Crystal record: Ge3C (P2/m)

Ge3C was modelled from Ge3Si (P2/m; itself made from Ge by substitution) by replacing Si by C.

PBE: plane-wave DFT, gave the structure
PET-OMat-S: machine-learned potential, relaxed for itself
r2SCAN: meta-GGA DFT, relaxed for itself

Computing times, on virtual CPUs of a shared Intel Xeon (Granite Rapids) server
Method | k-points | One run
PBE | 6×10×6 | 3.8 min on 1 CPU
r2SCAN | 6×10×6 | 2.9 min on 1 CPU
PET-OMat-S | n/a | under 1 s on 1 CPU
One run is the wall time to compute the 8-atom cell from scratch, at fixed geometry with those k-points, plus any analysis of its bands, orbitals and charges, which differs between methods.

The density of states is a broadened average over interpolated bands, and can be 20% or more from the value at the Fermi level itself. The formation energy's elemental references include diamond-cubic C.

The crystal is monoclinic (P2/m). Its primitive cell in POSCAR format:
Ge3C
1.0
6.0666 0 -0.0324
0 -3.6607 0
0.0339 0 -6.5897
C Ge
2 6
Direct
0.5426 0.5 0.1046
0.4574 0.5 0.8954
0.8741 0.5 0.1445
0.4528 0 0.2837
0.0395 0 0.322
0.9605 0 0.678
0.5472 0 0.7163
0.1259 0.5 0.8555

Property | PBE | PET-OMat-S | r2SCAN
Formation energy (eV/atom) | 0.525 | 0.514 | n/a
Volume per atom (Å³) | 18.29 | 18.09 | 17.55
Bulk modulus (GPa) | n/a | 69 | n/a
Density of states at E_F (states/eV per atom) | 0.16 | n/a | 0.13
Highest phonon at Γ (cm⁻¹) | 925 | 867 | 867

It has no band gap in PBE. The tight-binding model GFN1-xTB has no result, as it relaxes the crystal to another structure.

At 0 K, PBE finds no imaginary vibration at the zone centre. In PBE it is unstable against its elements.